Relaxed structures: In2AlGaSb4

In In2AlGaSb4, one Ga atom in 4 was replaced by Mg or Zn. All runs used one cell of 32 atoms, in which the atoms and the lattice relaxed.

Mg substituting for Ga in In2AlGaSb4 (I-42m), 1 in 4, relaxed in PBEsol (VASP):
{"group": "I-4m2", "cell": {"a": 8.954, "c": 25.5}, "sites": [["Al", "4e", 0, 0, 0.2464], ["Al", "4f", 0, 0.5, 0.0023], ["Ga", "2b", 0, 0, 0.5], ["Ga", "2c", 0, 0.5, 0.25], ["Ga", "2d", 0, 0.5, 0.75], ["In", "16j", 0.2451, 0.2487, 0.3747], ["Mg", "2a", 0, 0, 0], ["Sb", "8i", 0, 0.247, 0.3061], ["Sb", "8i", 0, 0.2494, 0.5577], ["Sb", "8i", 0, 0.2543, 0.81], ["Sb", "8i", 0, 0.2553, 0.061]]}

Zn substituting for Ga in In2AlGaSb4 (I-42m), 1 in 4, relaxed in PBEsol (VASP):
{"group": "I-4m2", "cell": {"a": 8.909, "c": 25.429}, "sites": [["Al", "4e", 0, 0, 0.2487], ["Al", "4f", 0, 0.5, 0.0019], ["Ga", "2b", 0, 0, 0.5], ["Ga", "2c", 0, 0.5, 0.25], ["Ga", "2d", 0, 0.5, 0.75], ["In", "16j", 0.2477, 0.2521, 0.1243], ["Sb", "8i", 0, 0.2449, 0.0573], ["Sb", "8i", 0, 0.2496, 0.5581], ["Sb", "8i", 0, 0.2499, 0.3078], ["Sb", "8i", 0, 0.2525, 0.8093], ["Zn", "2a", 0, 0, 0]]}
